Cubic MnPtNiIn from first principles

The starting structure is that of Ni2MnGa (Fm-3m), with half of the Ni replaced by Pt and Ga replaced by In in one ordered arrangement.

GPAW relaxed the cell in PBEsol, with GPAW's PBE PAW data sets, plane waves to 600 eV, Gaussian smearing of 0.1 eV. A copy was also relaxed with the machine-learned potential PET-OMat-S.

Computing times, on virtual CPUs of a shared server
Method | k-points | One run
PBEsol (GPAW) | 10×10×10 | 2.5 min on 2 CPUs
revTPSS (VASP) | 10×10×10 | not given
PET-OMat-S | n/a | under 1 s on 1 CPU
One run is the wall time to compute the 4-atom cell from scratch, at fixed geometry with those k-points, plus any analysis of its bands, orbitals and charges, which differs between methods.

A machine-learned potential finds that this structure, once disturbed, distorts and gains at least 25 meV per atom. The density of states is a broadened average over interpolated bands, and can be 20% or more from the value at the Fermi level itself. The formation energy's elemental references include antiferromagnetic fcc Mn. The Fermi velocity is from interpolated bands, which at times puts it 10 to 20% too low. Bulk MnPtNiIn was computed with parallel spins. At its relaxed geometry under PBEsol, the lower of two antiparallel starts ends about 40 meV per magnetic atom higher, and no other order was tried.

Property | PBEsol | PET-OMat-S
Formation energy (eV/atom) | −0.199 | −0.251
Spin moment per atom (μB) | 1.05 | n/a
Volume per atom (Å³) | 14.71 | 15.37
Density of states at E_F (states/eV per atom) | 0.59 | n/a
Mean Fermi velocity (10⁵ m/s) | 5.4 | n/a

It has no band gap in PBEsol.

At 0 K, PET-OMat-S finds it unstable against strain.

{"space_group": "F-43m (No. 216)", "abc_angstrom": [6.175, 6.175, 6.175], "angles": [90, 90, 90], "sites": [["Mn", "4b", 0, 0, 0.5], ["Ni", "4d", 0.25, 0.25, 0.75], ["In", "4a", 0, 0, 0], ["Pt", "4c", 0.25, 0.25, 0.25]]}